Relaxed structures: Ti2Co3Ga

Films of Ti2Co3Ga with (10-10) faces were cut to different thicknesses. Each has the bulk's composition, and bare surfaces. Indices refer to the conventional cell of the ordered crystal (P-3m1). On the cubic axes of the simpler crystal in which Ti and Ga aren't told apart, (10-10) is of the type {211}. The in-plane lattice was held at the bulk's, and all atoms relaxed.

Ti2Co3Ga (P-3m1), spin-polarized, relaxed in PBEsol:
{"group": "P-3m1", "cell": {"a": 4.096, "c": 10.1}, "sites": [["Co", "2c", 0, 0, 0.2473], ["Co", "2d", "1/3", "2/3", 0.4187], ["Co", "2d", "1/3", "2/3", 0.9193], ["Ga", "2d", "1/3", "2/3", 0.6648], ["Ti", "1a", 0, 0, 0], ["Ti", "1b", 0, 0, 0.5], ["Ti", "2d", "1/3", "2/3", 0.1765]]}

The (10-10) surface of Ti2Co3Ga (P-3m1), 3.5 Å film, spin-polarized, relaxed in r2SCAN (doubtful):
12
Lattice="4.1347 0 0 0 10.1961 0 0 0 15.3649" pbc="T T F"
Ti 0 1.721 6.476
Co 0 4.305 6.535
Ga 0 6.794 6.567
Co 0 9.178 6.845
Co 2.067 2.525 7.562
Ti 2.067 0 7.682
Ti 2.067 5.098 7.682
Co 2.067 7.671 7.802
Co 0 1.018 8.52
Ga 0 3.402 8.798
Co 0 5.891 8.83
Ti 0 8.475 8.889

The (10-10) surface of Ti2Co3Ga (P-3m1), 3.5 Å film, spin-polarized, relaxed in PBEsol:
12
Lattice="4.0962 0 0 0 10.0996 0 0 0 15.3649" pbc="T T F"
Ga 0 6.727 6.45
Ti 0 1.822 6.514
Co 0 4.241 6.713
Co 0 9.091 6.853
Co 2.048 2.519 7.592
Ti 2.048 0 7.682
Ti 2.048 5.05 7.682
Co 2.048 7.58 7.773
Co 0 1.009 8.512
Co 0 5.859 8.651
Ga 0 3.373 8.915
Ti 0 8.278 8.85

The (10-10) surface of Ti2Co3Ga (P-3m1), 7.1 Å film, spin-polarized, relaxed in r2SCAN (doubtful):
24
Lattice="4.1347 0 0 0 10.1961 0 0 0 18.9122" pbc="T T F"
Ti 0 1.775 6.526
Co 0 4.316 6.556
Ga 0 6.793 6.588
Co 0 9.306 6.661
Ti 2.067 10.158 7.54
Co 2.067 2.529 7.58
Ti 2.067 5.107 7.687
Co 2.067 7.663 7.713
Co 0 0.831 8.827
Ga 0 3.398 8.854
Co 0 5.912 8.939
Ti 0 8.444 8.907
Ti 2.067 1.752 10.005
Co 2.067 4.284 9.974
Ga 2.067 6.798 10.059
Co 2.067 9.365 10.086
Co 0 2.533 11.199
Ti 0 5.089 11.225
Co 0 7.668 11.332
Ti 0 0.038 11.372
Co 2.067 0.89 12.251
Ga 2.067 3.403 12.324
Co 2.067 5.88 12.356
Ti 2.067 8.421 12.387

The (10-10) surface of Ti2Co3Ga (P-3m1), 7.1 Å film, spin-polarized, relaxed in PBEsol:
24
Lattice="4.0962 0 0 0 10.0996 0 0 0 18.9122" pbc="T T F"
Ti 0 1.778 6.556
Ga 0 6.693 6.57
Co 0 4.238 6.77
Co 0 9.219 6.802
Ti 2.048 5.047 7.577
Ti 2.048 10.053 7.594
Co 2.048 2.43 7.654
Co 2.048 7.537 7.731
Co 0 0.783 8.859
Ga 0 3.344 8.925
Co 0 5.825 8.934
Ti 0 8.331 8.883
Ti 2.048 1.768 10.029
Co 2.048 4.274 9.978
Ga 2.048 6.755 9.988
Co 2.048 9.317 10.053
Co 0 2.563 11.181
Ti 0 0.047 11.318
Ti 0 5.052 11.335
Co 0 7.67 11.258
Co 2.048 0.881 12.11
Co 2.048 5.862 12.142
Ga 2.048 3.407 12.342
Ti 2.048 8.322 12.356

The (10-10) surface of Ti2Co3Ga (P-3m1), 10.6 Å film, spin-polarized, relaxed in r2SCAN (doubtful):
36
Lattice="4.1347 0 0 0 10.1961 0 0 0 22.4595" pbc="T T F"
Ti 0 1.794 6.506
Ga 0 6.772 6.55
Co 0 4.308 6.558
Co 0 9.304 6.593
Ti 2.067 10.16 7.521
Co 2.067 2.525 7.59
Ti 2.067 5.102 7.697
Co 2.067 7.649 7.675
Co 0 0.848 8.797
Ti 0 8.427 8.838
Ga 0 3.419 8.864
Co 0 5.931 8.905
Ti 2.067 1.784 10
Co 2.067 4.282 10.023
Co 2.067 9.395 10.031
Ga 2.067 6.806 10.062
Ti 0 0 11.23
Co 0 2.516 11.211
Ti 0 5.098 11.23
Co 0 7.68 11.249
Co 2.067 0.801 12.429
Ga 2.067 3.39 12.398
Co 2.067 5.914 12.437
Ti 2.067 8.412 12.46
Ti 0 1.769 13.622
Co 0 4.265 13.555
Ga 0 6.777 13.596
Co 0 9.348 13.663
Co 2.067 2.547 14.785
Ti 2.067 5.095 14.762
Ti 2.067 0.036 14.938
Co 2.067 7.671 14.87
Co 0 0.892 15.866
Ga 0 3.425 15.91
Co 0 5.888 15.902
Ti 0 8.402 15.953

The (10-10) surface of Ti2Co3Ga (P-3m1), 10.6 Å film, spin-polarized, relaxed in PBEsol:
36
Lattice="4.0962 0 0 0 10.0996 0 0 0 22.4595" pbc="T T F"
Ti 0 1.793 6.558
Ga 0 6.712 6.569
Co 0 4.274 6.753
Co 0 9.244 6.804
Ti 2.048 5.05 7.583
Ti 2.048 10.054 7.579
Co 2.048 2.436 7.69
Co 2.048 7.53 7.787
Co 0 0.833 8.87
Ga 0 3.356 8.905
Co 0 5.839 8.94
Ti 0 8.324 8.859
Ti 2.048 1.757 10.024
Co 2.048 4.229 10.057
Ga 2.048 6.72 10.061
Co 2.048 9.324 10.052
Ti 0 0 11.23
Co 0 2.494 11.204
Ti 0 5.05 11.23
Co 0 7.606 11.256
Co 2.048 0.776 12.407
Ga 2.048 3.379 12.399
Co 2.048 5.87 12.403
Ti 2.048 8.342 12.435
Co 0 4.26 13.52
Ti 0 1.775 13.6
Ga 0 6.743 13.554
Co 0 9.267 13.589
Co 2.048 2.57 14.672
Co 2.048 7.664 14.769
Ti 2.048 0.046 14.88
Ti 2.048 5.05 14.877
Co 0 0.856 15.655
Co 0 5.825 15.706
Ga 0 3.388 15.89
Ti 0 8.307 15.902
